Relaxed structures: InAu2AsSe4

In InAu2AsSe4, every Se atom was replaced by S or Te. Each began in the structure of InAu2AsSe4, and the atoms and the lattice relaxed within its symmetry.

InAu2AsSe4 (P1), relaxed in r2SCAN:
8
Lattice="5.7605 0.0077 0.0987 2.6372 6.0642 0.0771 0.3871 2.3986 6.6078" pbc="T T T"
Au 0.044 0.005 0.008
Se 6.339 2.04 1.31
As 4.34 3.388 1.841
Se 5.769 5.349 2.222
Au 1.766 4.4 3.531
In 4.328 7.197 3.551
Se 3.618 2.886 4.146
Se 2.978 6.367 5.493

InAu2AsS4 (P1), relaxed in r2SCAN:
8
Lattice="5.6645 0.0179 0.216 2.6131 5.7604 0.1109 0.5032 2.2501 6.4704" pbc="T T T"
Au 0.063 0.019 0.012
S 6.26 1.878 1.484
As 4.424 3.214 1.857
S 5.728 5.034 2.411
Au 1.798 4.167 3.478
In 4.316 6.843 3.55
S 3.601 2.737 3.98
S 2.983 6.096 5.374

InAu2AsTe4 (P1), relaxed in r2SCAN:
8
Lattice="5.6241 -0.0224 -0.1149 2.5396 6.7844 -0.2471 0.1536 2.4569 6.8658" pbc="T T T"
Te 6.022 2.149 0.959
As 3.953 3.694 1.687
Te 5.616 5.796 1.77
In 4.153 7.849 3.184
Au 1.704 5.15 3.737
Te 3.431 3.122 4.234
Te 3.016 6.866 5.498
Au 8.045 9.15 6.452

InAu2AsS4 (P1), held on the lattice of InAu2AsSe4, relaxed in PBEsol (doubtful):
8
Lattice="5.4966 -0.0295 -0.1105 2.4757 5.9856 0.0241 0.1174 2.4192 6.383" pbc="T T T"
S 5.885 1.964 1.087
As 4.012 3.333 1.617
S 5.324 5.205 2.108
In 3.984 7.065 3.32
Au 1.59 4.304 3.364
S 3.332 2.832 3.816
S 2.695 6.483 5.256
Au 0.161 2.512 6.34

InAu2AsS4 (P1), held on the lattice of InAu2AsSe4, relaxed in r2SCAN:
8
Lattice="5.7524 0.0046 0.0978 2.6303 6.0673 0.0701 0.3843 2.393 6.6117" pbc="T T T"
Au 0.111 0.112 0.025
S 6.276 1.944 1.468
As 4.448 3.348 1.815
S 5.687 5.234 2.414
Au 1.757 4.311 3.405
In 4.324 7.146 3.566
S 3.529 2.882 3.911
S 2.99 6.64 5.479
